Relaxed structures: BN

The amount of C in a sheet of BN was varied, by putting it in place of one N atom in cells of 32, 18 and 8 atoms. In each cell the atoms and the in-plane lattice relaxed.

C substituting for N in a sheet of BN, 6.25% C, spin-polarized, relaxed in PBE (VASP):
32
Lattice="10.0991 0 0 -5.0495 8.746 0 0 0 13" pbc="T T F"
B 2.525 0 6.5
B 5.05 0.001 6.5
B 7.574 0 6.5
C 0 1.458 6.5
N 2.551 1.463 6.5
N 5.05 1.457 6.5
N 7.548 1.463 6.5
B 1.311 2.215 6.5
B 3.8 2.189 6.5
B 6.299 2.189 6.5
B 8.788 2.215 6.5
N 3.791 3.647 6.5
N 6.308 3.647 6.5
N -1.281 3.664 6.5
N 1.28 3.664 6.5
B 0 4.374 6.5
B 2.534 4.383 6.5
B 5.05 4.373 6.5
B 7.565 4.383 6.5
N -2.524 5.831 6.5
N 0 5.83 6.5
N 2.524 5.831 6.5
N 5.05 5.826 6.5
B 3.783 6.547 6.5
B 6.316 6.547 6.5
B -1.264 6.559 6.5
B 1.264 6.559 6.5
N -3.779 7.992 6.5
N -1.263 8.017 6.5
N 1.263 8.017 6.5
N 3.779 7.992 6.5
B 5.05 8.69 6.5

C substituting for N in a sheet of BN, 11.1% C, spin-polarized, relaxed in PBE (VASP):
18
Lattice="7.6035 0 0 -3.8017 6.5848 0 0 0 13" pbc="T T F"
B 2.533 0.001 6.5
B 5.071 0.001 6.5
C 0 1.463 6.5
N 2.553 1.468 6.5
N 5.051 1.468 6.5
B 1.312 2.221 6.5
B 3.802 2.197 6.5
B 6.292 2.221 6.5
N -1.28 3.671 6.5
N 1.28 3.671 6.5
N 3.802 3.658 6.5
B 0 4.388 6.5
B 2.536 4.389 6.5
B 5.067 4.389 6.5
N -2.53 5.835 6.5
N 2.53 5.835 6.5
N 0 5.853 6.5
B 3.802 6.533 6.5

C substituting for N in a sheet of BN, 25% C, spin-polarized, relaxed in PBE (VASP):
8
Lattice="5.1247 0 0 -2.5623 4.4381 0 0 0 13" pbc="T T F"
B 2.562 0 6.5
C 0 1.479 6.5
N 2.562 1.487 6.5
B 1.311 2.236 6.5
B 3.813 2.236 6.5
N -1.288 3.695 6.5
N 1.288 3.695 6.5
B 2.562 4.403 6.5
